Zr6FeCd5 (Immm)

This crystal was modelled from Zr6FeZn5 (Immm) by replacing Zn by Cd.

Method
We optimised the atoms and lattice with plane-wave PBEsol in our DFT code, keeping the symmetry. We then ran the hybrid HSE06 (our DFT code) and r2SCAN (GPAW) on the result. For comparison we relaxed it with the machine-learned potential SevenNet-l3i5.

Computing times, on virtual CPUs of a shared AMD EPYC server
Method | k-points | One run
PBEsol (our DFT code) | 7×7×7 | 90 s on 1 CPU
r2SCAN (GPAW) | 7×7×7 | not given
HSE06 (our DFT code) | 7×7×7 | 65 s on 16 CPUs
SevenNet-l3i5 | n/a | under 1 s on 1 CPU
PBEsol+DMFT (w2dynamics) | 8×8×8 | not given
One run is the wall time to compute the 12-atom cell from scratch, at fixed geometry with those k-points, plus any analysis of its bands, orbitals and charges, which differs between methods. DMFT's k-points and times are for primitive cells, which can have fewer atoms, and one run covers its bands and all the iterations of its loop.

The properties listed below are for a state with no moment on Fe. HSE06 tends to make a metal's bands too wide and its moments too large, so a GGA is often nearer to measurement. The density of states is a broadened average over interpolated bands, and can be 20% or more from the value at the Fermi level itself.

Structure
The crystal is orthorhombic (Immm). Its primitive cell in POSCAR format:
Zr6FeCd5
1.0
-4.8148 0 0
0 7.0431 0
2.4074 -3.5216 -7.0864
Fe Cd Zr
1 5 6
Direct
0.5 0 0
0.5 0.5 0
0.8084 0.8084 0.6169
0.1916 0.1916 0.3831
0.1655 0.6655 0.331
0.8345 0.3345 0.669
0 0.2222 0
0 0.7778 0
0.6479 0.9257 0.2959
0.3521 0.0743 0.7041
0.6479 0.3702 0.2959
0.3521 0.6298 0.7041

Properties
Formation energy (eV/atom): PBEsol gives −0.109, SevenNet-l3i5 gives −0.109
Volume per atom (Å³): PBEsol gives 20.03, SevenNet-l3i5 gives 21.28
Density of states within 0.4 eV of E_F (states/eV per atom): PBEsol gives 0.80, HSE06 gives 0.44, r2SCAN gives 0.67
Highest phonon at Γ (cm⁻¹): PBEsol gives 214, SevenNet-l3i5 gives 180

It has no band gap in PBEsol, and the states at the Fermi level are mainly Zr d. It has none in HSE06 either. Dynamical mean-field theory (PBEsol+DMFT in w2dynamics; U = 6.6 eV and J = 0.82 eV on Fe d) describes the paramagnet at 600 K. Such results depend on U and J. The paramagnet is a Fermi liquid. It has a mass enhancement of 1.1 and no large unscreened d moment.

Stability
At 0 K, PBEsol finds it unstable against strain.